Relaxed structures: NiSe2

The amount of Br in a sheet of NiSe2 was varied, by putting it in place of one Se atom in cells of 72, 48 and 27 atoms. In each cell the atoms and the in-plane lattice relaxed.

A sheet of NiSe2, relaxed in PBEsol (our DFT code):
3
Lattice="-3.4858 0 0 1.7429 -3.0188 0 0 0 15.4815" pbc="T T F"
Se 0 -2.013 6.517
Ni 0 0 7.741
Se -1.743 -1.006 8.964

A sheet of NiSe2, relaxed in MS1 (VASP):
3
Lattice="-3.4873 0 0 1.7436 -3.0201 0 0 0 15.4815" pbc="T T F"
Se 0 -2.013 6.493
Ni 0 0 7.741
Se -1.744 -1.007 8.988

A sheet of NiSe2, relaxed in HSEsol (our DFT code):
3
Lattice="-3.4513 0 0 1.7256 -2.9889 0 0 0 15.4815" pbc="T T F"
Se 0 -1.993 6.512
Ni 0 0 7.741
Se -1.726 -0.996 8.969

A sheet of NiSe2, relaxed in LDA (CP2K):
3
Lattice="-3.4625 0 0 1.7312 -2.9986 0 0 0 15.4815" pbc="T T F"
Se 0 -1.999 6.52
Ni 0 0 7.741
Se -1.731 -1 8.961

Br substituting for Se in a sheet of NiSe2, 2.08% Br, spin-polarized, relaxed in PBEsol (our DFT code) (doubtful: the cells may differ in a second way, such as a distortion that only some of them made, so their differences needn't come from the stated change):
72
Lattice="-15.5972 -3.0017 0 5.1991 -15.0084 0 0 0 15.4815" pbc="T T F"
Br -0.248 -1.858 5.857
Se -8.596 -16.975 6.442
Se -0.024 -13.994 6.439
Se 3.433 -13.951 6.38
Se -1.728 -5.08 6.442
Se -3.532 -2.001 6.38
Se -5.189 -16.991 6.517
Se -10.393 -13.991 6.497
Se -3.482 -13.992 6.508
Se -1.755 -11 6.508
Se 1.731 -10.998 6.502
Se -0.011 -8.022 6.517
Se -5.211 -5.015 6.497
Se -6.94 -2.003 6.502
Se -6.928 -13.966 6.552
Se -12.137 -10.998 6.564
Se -8.675 -10.992 6.589
Se -5.223 -10.992 6.583
Se -13.84 -7.986 6.568
Se -10.416 -7.994 6.572
Se -6.95 -8.003 6.589
Se -3.5 -8.029 6.552
Se -12.135 -5.033 6.568
Se -8.675 -5.002 6.564
Ni -1.723 -2.994 7.519
Ni -0.002 -0.013 7.519
Ni 1.739 -15.012 7.635
Ni -8.664 -15.009 7.741
Ni -1.731 -15 7.723
Ni -0.006 -12.012 7.723
Ni 3.468 -12.026 7.712
Ni -3.465 -6.004 7.741
Ni -0.004 -6.017 7.747
Ni -12.121 -2.991 7.747
Ni -5.182 -2.994 7.712
Ni -5.196 -14.99 7.767
Ni -10.406 -12.024 7.792
Ni -6.943 -11.996 7.828
Ni -3.47 -12.004 7.776
Ni -12.131 -9.008 7.823
Ni -8.681 -8.996 7.826
Ni -5.214 -9.001 7.828
Ni -1.747 -9.016 7.767
Ni 1.725 -9.019 7.773
Ni -10.395 -6.002 7.823
Ni -6.921 -5.988 7.792
Ni -8.657 -2.988 7.773
Ni -13.718 -6.088 7.885
Se -1.691 -1.025 8.797
Se -10.395 -16.126 8.864
Se 0.035 -15.992 8.921
Se 1.736 -13.046 8.921
Se -13.915 -4.021 8.878
Se -3.363 -3.946 8.864
Se -0.009 -3.949 8.878
Se -6.93 -16 9
Se -3.449 -15.989 8.992
Se -8.699 -13.046 9.043
Se -5.191 -13.006 9.035
Se -1.72 -13.015 8.98
Se 3.474 -10.057 9.011
Se -3.463 -10.013 9.035
Se -0.009 -10.03 8.992
Se -5.183 -6.955 9.043
Se -1.739 -7.011 9
Se 1.71 -7.016 9.016
Se -10.4 -3.976 9.016
Se -6.884 -3.983 9.011
Se -10.393 -10.024 9.07
Se -6.955 -9.993 9.083
Se -8.647 -6.999 9.07
Se -11.982 -7.09 9.155

Br substituting for Se in a sheet of NiSe2, 3.12% Br, spin-polarized, relaxed in PBEsol (our DFT code):
48
Lattice="-13.9025 0 0 6.9513 -12.04 0 0 0 15.4815" pbc="T T F"
Br 0 -2.007 6.118
Se -5.205 -11.022 6.522
Se -1.739 -11.038 6.51
Se 1.739 -11.038 6.51
Se 5.205 -11.022 6.522
Se -6.951 -8.032 6.52
Se -3.483 -8.022 6.538
Se 0 -8.025 6.51
Se 3.483 -8.022 6.538
Se -8.694 -5.014 6.52
Se -5.209 -5.014 6.52
Se -1.746 -5.031 6.522
Se 1.746 -5.031 6.522
Se -10.41 -2.007 6.522
Se -6.951 -2.015 6.538
Se -3.492 -2.007 6.522
Ni -6.951 -12.014 7.709
Ni -1.738 -9.03 7.748
Ni 1.738 -9.03 7.748
Ni -6.951 -6.02 7.743
Ni 0 -6.02 7.748
Ni -12.142 -3.023 7.709
Ni -1.76 -3.023 7.709
Ni -10.427 0 7.748
Ni -6.951 0 7.748
Ni -3.476 0 7.748
Ni -8.686 -9.03 7.765
Ni -5.216 -9.03 7.765
Ni -10.425 -6.018 7.765
Ni -3.477 -6.018 7.765
Ni -8.69 -3.012 7.765
Ni -5.212 -3.012 7.765
Se 0 -3.987 8.947
Se -12.188 -1.017 8.947
Se -1.715 -1.017 8.947
Se -6.951 -10.041 8.976
Se -3.47 -10.032 8.98
Se 0 -10.033 8.974
Se 3.47 -10.032 8.98
Se -8.662 -7.008 9.008
Se -5.24 -7.008 9.008
Se -1.736 -7.029 8.98
Se 1.736 -7.029 8.98
Se -10.433 -4.01 8.976
Se -6.951 -4.044 9.008
Se -3.469 -4.01 8.976
Se -8.685 -0.999 8.98
Se -5.218 -0.999 8.98

Br substituting for Se in a sheet of NiSe2, 3.12% Br, spin-polarized, relaxed in r2SCAN (our DFT code):
48
Lattice="-13.9612 0 0 6.9806 -12.0908 0 0 0 15.4815" pbc="T T F"
Br 0 -2.015 6.037
Se -5.227 -11.061 6.497
Se -1.743 -11.082 6.485
Se 1.743 -11.082 6.485
Se 5.227 -11.061 6.497
Se -6.981 -8.055 6.505
Se -3.497 -8.057 6.511
Se 0 -8.063 6.485
Se 3.497 -8.057 6.511
Se -1.76 -5.056 6.497
Se 1.76 -5.056 6.497
Se -8.721 -5.04 6.505
Se -5.24 -5.04 6.505
Se -10.447 -2.019 6.497
Se -6.981 -2.023 6.511
Se -3.514 -2.019 6.497
Ni -6.981 -12.061 7.71
Ni -1.745 -9.068 7.748
Ni 1.745 -9.068 7.748
Ni 0 -6.047 7.743
Ni -12.191 -3.037 7.71
Ni -1.771 -3.037 7.71
Ni -10.469 0.001 7.743
Ni -6.981 0 7.748
Ni -3.492 0.001 7.743
Ni -8.725 -9.063 7.766
Ni -5.236 -9.063 7.766
Ni -10.467 -6.047 7.766
Ni -6.981 -6.045 7.769
Ni -3.495 -6.047 7.766
Ni -8.722 -3.025 7.766
Ni -5.239 -3.025 7.766
Se -6.981 -10.062 9.01
Se -3.485 -10.076 9.004
Se 0 -10.076 8.999
Se 3.485 -10.076 9.004
Se -1.742 -7.057 9.004
Se 1.742 -7.057 9.004
Se -8.71 -7.044 9.042
Se -5.251 -7.044 9.042
Se -10.459 -4.037 9.01
Se -6.981 -4.048 9.042
Se -3.502 -4.037 9.01
Se 0 -4.005 8.961
Se -12.238 -1.02 8.961
Se -8.724 -1.003 9.004
Se -5.238 -1.003 9.004
Se -1.723 -1.02 8.961

Br substituting for Se in a sheet of NiSe2, 5.56% Br, spin-polarized, relaxed in PBEsol (our DFT code):
27
Lattice="-10.4543 0 0 5.2272 -9.0537 0 0 0 15.4815" pbc="T T F"
Br 0 -2.012 6.127
Se 0 -8.048 6.516
Se -5.227 -5.03 6.495
Se -3.483 -8.039 6.551
Se 3.483 -8.039 6.551
Se -1.749 -5.035 6.551
Se 1.749 -5.035 6.551
Se -6.962 -2.015 6.551
Se -3.493 -2.015 6.551
Ni -5.227 -9.045 7.736
Ni -8.704 -3.022 7.736
Ni -1.75 -3.022 7.736
Ni -6.964 -6.032 7.761
Ni -3.491 -6.032 7.761
Ni 0 -6.036 7.761
Ni -5.227 -3.025 7.761
Ni -6.969 0 7.761
Ni -3.485 0 7.761
Se -5.227 -7.013 8.978
Se -1.74 -7.043 8.985
Se 1.74 -7.043 8.985
Se -6.944 -4.038 8.978
Se -3.51 -4.038 8.978
Se 0 -4.004 8.965
Se -8.729 -1.016 8.965
Se -5.227 -1.003 8.985
Se -1.725 -1.016 8.965

Br substituting for Se in a sheet of NiSe2, 5.56% Br, spin-polarized, relaxed in r2SCAN (our DFT code):
27
Lattice="-10.4853 0 0 5.2426 -9.0805 0 0 0 15.4815" pbc="T T F"
Br 0 -2.018 6.078
Se -3.494 -8.059 6.521
Se 0 -8.072 6.484
Se 3.494 -8.059 6.521
Se -1.758 -5.052 6.521
Se 1.758 -5.052 6.521
Se -5.243 -5.045 6.469
Se -6.979 -2.024 6.521
Se -3.507 -2.024 6.521
Ni -5.243 -9.062 7.741
Ni -8.722 -3.036 7.741
Ni -1.763 -3.036 7.741
Ni -6.984 -6.05 7.761
Ni -3.501 -6.05 7.761
Ni 0 -6.055 7.757
Ni -5.243 -3.034 7.761
Ni -6.989 0.001 7.757
Ni -3.496 0.001 7.757
Se -1.745 -7.064 9.009
Se 1.745 -7.064 9.009
Se -5.243 -7.014 9.022
Se -6.948 -4.06 9.022
Se -3.537 -4.06 9.022
Se 0 -4.022 8.99
Se -8.75 -1.016 8.99
Se -5.243 -1.006 9.009
Se -1.735 -1.016 8.99

Br substituting for Se in a sheet of NiSe2, 5.56% Br, spin-polarized, relaxed in MS1 (VASP):
27
Lattice="-10.465 0 0 5.2325 -9.063 0 0 0 15.4815" pbc="T T F"
Br 0 -2.014 6.045
Se 0 -8.056 6.501
Se -3.478 -8.04 6.524
Se 3.478 -8.04 6.524
Se -1.752 -5.052 6.524
Se 1.752 -5.052 6.524
Se -5.233 -5.035 6.481
Se -6.958 -2.013 6.524
Se -3.507 -2.013 6.524
Ni -5.233 -9.051 7.728
Ni -8.71 -3.027 7.728
Ni -1.755 -3.027 7.728
Ni -1.742 -9.062 7.767
Ni 1.742 -9.062 7.767
Ni -6.974 -6.04 7.764
Ni -3.491 -6.04 7.764
Ni 0 -6.044 7.767
Ni -5.233 -3.024 7.764
Se -5.233 -6.991 9.021
Se -1.744 -7.049 9.013
Se 1.744 -7.049 9.013
Se -6.927 -4.057 9.021
Se -3.539 -4.057 9.021
Se 0 -4.011 8.983
Se -8.736 -1.016 8.983
Se -5.233 -1.007 9.013
Se -1.729 -1.016 8.983

Br substituting for Se in a sheet of NiSe2, 5.56% Br, spin-polarized, relaxed in HSEsol (our DFT code):
27
Lattice="-10.3201 0 0 5.1601 -8.9375 0 0 0 15.4815" pbc="T T F"
Br 0 -1.986 6.109
Se -3.439 -7.932 6.527
Se 0 -7.944 6.487
Se 3.439 -7.932 6.527
Se -5.16 -4.965 6.475
Se -1.73 -4.973 6.527
Se 1.73 -4.973 6.527
Se -6.869 -1.991 6.527
Se -3.452 -1.991 6.527
Ni -5.16 -8.93 7.743
Ni -8.594 -2.983 7.743
Ni -1.727 -2.983 7.743
Ni -1.717 -8.936 7.75
Ni 1.717 -8.936 7.75
Ni -6.873 -5.954 7.754
Ni -3.447 -5.954 7.754
Ni 0 -5.962 7.75
Ni -5.16 -2.987 7.754
Se -1.72 -6.951 8.987
Se 1.72 -6.951 8.987
Se -5.16 -6.866 9.029
Se -6.806 -4.015 9.029
Se -3.514 -4.015 9.029
Se 0 -3.975 8.992
Se -8.598 -0.992 8.992
Se -5.16 -0.993 8.987
Se -1.722 -0.992 8.992

Br substituting for Se in a sheet of NiSe2, 5.56% Br, spin-polarized, relaxed in HSE06 (our DFT code):
27
Lattice="-10.4391 0 0 5.2196 -9.0405 0 0 0 15.4815" pbc="T T F"
Br 0 -2.009 6.058
Se -3.471 -8.018 6.519
Se 0 -8.036 6.478
Se 3.471 -8.018 6.519
Se -5.22 -5.023 6.468
Se -1.751 -5.039 6.519
Se 1.751 -5.039 6.519
Se -6.94 -2.011 6.519
Se -3.499 -2.011 6.519
Ni -5.22 -9.033 7.737
Ni -8.692 -3.017 7.737
Ni -1.747 -3.017 7.737
Ni -1.734 -9.037 7.751
Ni 1.734 -9.037 7.751
Ni -6.951 -6.022 7.759
Ni -3.488 -6.022 7.759
Ni 0 -6.034 7.751
Ni -5.22 -3.023 7.759
Se -1.741 -7.031 8.998
Se 1.741 -7.031 8.998
Se 0 -4.023 8.996
Se -8.695 -1.002 8.996
Se -5.22 -1.006 8.998
Se -1.744 -1.002 8.996
Se -5.22 -6.927 9.053
Se -6.869 -4.07 9.053
Se -3.57 -4.07 9.053

Br substituting for Se in a sheet of NiSe2, 5.56% Br, spin-polarized, relaxed in LDA (CP2K):
27
Lattice="-10.3813 0 0 5.1906 -8.9905 0 0 0 15.4815" pbc="T T F"
Br 0 -1.998 6.124
Se 0 -7.992 6.518
Se -5.191 -4.995 6.498
Se -3.46 -7.983 6.555
Se 3.46 -7.983 6.555
Se -1.737 -4.999 6.555
Se 1.737 -4.999 6.555
Se -6.914 -2.002 6.555
Se -3.468 -2.002 6.555
Ni -5.191 -8.983 7.738
Ni -8.645 -3.001 7.738
Ni -1.737 -3.001 7.738
Ni -6.915 -5.99 7.761
Ni -3.466 -5.99 7.761
Ni 0 -5.994 7.76
Ni -5.191 -3.004 7.761
Ni -6.921 0 7.76
Ni -3.461 0 7.76
Se -5.191 -6.96 8.978
Se -1.727 -6.994 8.98
Se 1.727 -6.994 8.98
Se -6.893 -4.012 8.978
Se -3.488 -4.012 8.978
Se 0 -3.974 8.96
Se -8.67 -1.01 8.96
Se -5.191 -0.995 8.98
Se -1.711 -1.01 8.96
